Relaxed structures: In5PSb4

A uniaxial stress strained In5PSb4 along [0001]. Positive strain is tensile. Indices refer to the conventional cell of the ordered crystal (R3m). On the cubic axes of the simpler crystal in which P and Sb aren't told apart, [0001] is of the type <111>. The atoms and the rest of the lattice relaxed, so that the only stress is the imposed one.

In5PSb4 (R3m), -0.75% uniaxial strain along [0001], relaxed in PBE (VASP):
{"group": "R3m", "cell": {"a": 4.608, "c": 55.935}, "sites": [["In", "3a", 0, 0, 0.2021], ["In", "3a", 0, 0, 0.3979], ["In", "3a", 0, 0, 0.6042], ["In", "3a", 0, 0, 0.8], ["In", "3a", 0, 0, 0.9956], ["P", "3a", 0, 0, 0.6503], ["Sb", "3a", 0, 0, 0.047], ["Sb", "3a", 0, 0, 0.253], ["Sb", "3a", 0, 0, 0.4489], ["Sb", "3a", 0, 0, 0.851]]}

In5PSb4 (R3m), -1.5% uniaxial strain along [0001], relaxed in PBE (VASP):
{"group": "R3m", "cell": {"a": 4.616, "c": 55.512}, "sites": [["In", "3a", 0, 0, 0.202], ["In", "3a", 0, 0, 0.3977], ["In", "3a", 0, 0, 0.6041], ["In", "3a", 0, 0, 0.7998], ["In", "3a", 0, 0, 0.9955], ["P", "3a", 0, 0, 0.6505], ["Sb", "3a", 0, 0, 0.0471], ["Sb", "3a", 0, 0, 0.2531], ["Sb", "3a", 0, 0, 0.449], ["Sb", "3a", 0, 0, 0.8511]]}

In5PSb4 (R3m), -2.25% uniaxial strain along [0001], relaxed in PBE (VASP):
{"group": "R3m", "cell": {"a": 4.625, "c": 55.09}, "sites": [["In", "3a", 0, 0, 0.2019], ["In", "3a", 0, 0, 0.3976], ["In", "3a", 0, 0, 0.604], ["In", "3a", 0, 0, 0.7997], ["In", "3a", 0, 0, 0.9954], ["P", "3a", 0, 0, 0.6506], ["Sb", "3a", 0, 0, 0.0472], ["Sb", "3a", 0, 0, 0.2532], ["Sb", "3a", 0, 0, 0.4491], ["Sb", "3a", 0, 0, 0.8512]]}

In5PSb4 (R3m), -2.25% uniaxial strain along [0001], other dimensions held, relaxed in PBE (VASP):
{"group": "R3m", "cell": {"a": 4.6, "c": 55.09}, "sites": [["In", "3a", 0, 0, 0.202], ["In", "3a", 0, 0, 0.3977], ["In", "3a", 0, 0, 0.6041], ["In", "3a", 0, 0, 0.7998], ["In", "3a", 0, 0, 0.9954], ["P", "3a", 0, 0, 0.6506], ["Sb", "3a", 0, 0, 0.0471], ["Sb", "3a", 0, 0, 0.2532], ["Sb", "3a", 0, 0, 0.449], ["Sb", "3a", 0, 0, 0.8511]]}
